CsClBr6 (R-3m)

CsClBr6 was built from CsClF6 (R-3) by replacing F by Br.

Method
Structure relaxed by PBEsol in our DFT code. Also run on that structure: the hybrid HSE06 (VASP).

Computing times, on virtual CPUs of a shared AMD EPYC server
Method | k-points | One run
PBEsol (our DFT code) | 4×4×4 | 18 s on 1 CPU
HSE06 (VASP) | 2×2×2 | not given
One run is the wall time to compute the 8-atom cell from scratch, at fixed geometry with those k-points, plus any analysis of its bands, orbitals and charges, which differs between methods.

An atom moved by 1.0 Å as the cell relaxed, so its bonds may not be those that it was built with. The cell's proportions changed by 29% as it relaxed. A machine-learned potential finds that this structure, once disturbed, distorts and gains at least 58 meV per atom. The formation energy's elemental references include the Br2 molecule.

Structure
data_CsClBr6
_symmetry_space_group_name_H-M 'R-3m'
_symmetry_Int_Tables_number 166
_cell_length_a 10.893
_cell_length_b 10.893
_cell_length_c 8.442
_cell_angle_alpha 90
_cell_angle_beta 90
_cell_angle_gamma 120
loop_
_atom_site_label
_atom_site_fract_x
_atom_site_fract_y
_atom_site_fract_z
Br1 0.2578 0.1289 0.2792
Cl1 0 0 0.5
Cs1 0 0 0

Cs has 6 Br at 3.39 Å.

Stability
At 0 K, PBEsol finds it unstable, with imaginary vibration at the zone centre (down to 100i cm⁻¹).

Properties
Property | Method and value
Band gap (eV) | PBEsol gives 1.27, HSE06 gives 2.42
Formation energy (eV/atom) | PBEsol gives −0.632
Volume per atom (Å³) | PBEsol gives 36.14
Bulk modulus (GPa) | PBEsol gives 10
Harmonic-mean electron mass (m_e) | PBEsol gives 0.401
Harmonic-mean hole mass (m_e) | PBEsol gives 2.38
Mean electronic permittivity | PBEsol gives 5.04
Shear modulus (GPa) | PBEsol gives 3
Debye temperature from elasticity (K) | PBEsol gives 98

In PBEsol the gap is indirect; the valence edge is mainly Br p; the conduction edge is mainly Br p. r2SCAN in our DFT code has no result, as it relaxes the crystal to another structure. MS1 in the program VASP has no result, as it relaxes the crystal to another structure.